Ba2FeMoSe6 (I4/m)

This crystal was derived from Ba2CuTeSe6 (I4/m; itself made from Sr2CuTeO6 by substitution) by replacing Te by Mo, then replacing Cu by Fe.

Method
We optimised the atoms and lattice with plane-wave PBEsol in VASP, keeping the symmetry. We then ran r2SCAN+rVV10 (VASP) on the result. For comparison we relaxed it with the machine-learned potential PET-OMat-S.

Computing times, on virtual CPUs of a shared Intel Xeon server
Method | k-points | One run
PBEsol (VASP) | 7×7×7 | 11 min on 16 CPUs
r2SCAN+rVV10 (VASP) | 7×7×7 | 27 min on 16 CPUs
HSE06 (VASP) | 4×4×4 | 2.2 h on 16 CPUs
PET-OMat-S | n/a | under 1 s on 1 CPU
One run is the wall time to compute the 10-atom cell from scratch, at fixed geometry with those k-points, plus any analysis of its bands, orbitals and charges, which differs between methods.

A machine-learned potential finds that this structure, once disturbed, distorts and gains at least 53 meV per atom. The density of states is a broadened average over interpolated bands, and can be 20% or more from the value at the Fermi level itself. The spins were started parallel, and another order may lie lower. A review of the runs doubts the density of states, as the average over energy may be far from the value at the Fermi level itself, and can even change the other way.

Structure
The crystal is tetragonal (I4/m). Its primitive cell in extended XYZ format, in Å:
10
Lattice="-3.2169 3.2169 5.8883 3.2169 -3.2169 5.8883 3.2169 3.2169 -5.8883" pbc="T T T"
Fe 0 0 0
Se 0.966 2.141 0
Se -1.076 2.251 5.888
Se 4.292 0.966 0
Se 2.251 1.076 5.888
Se 0 0 8.565
Se 0 0 3.212
Mo 0 0 5.888
Ba 0 3.217 2.944
Ba 3.217 0 2.944

Stability
At 0 K, PET-OMat-S finds it unstable, with imaginary vibration at the zone centre (down to 116i cm⁻¹).

Properties
Property | Method and value
Formation energy (eV/atom) | PET-OMat-S gives −0.856
Spin moment per atom (μB) | r2SCAN+rVV10 gives 0.55
Volume per atom (Å³) | PET-OMat-S gives 25.98
Bulk modulus (GPa) | PET-OMat-S gives 41
Density of states at E_F (states/eV per atom) | r2SCAN+rVV10 gives 0.79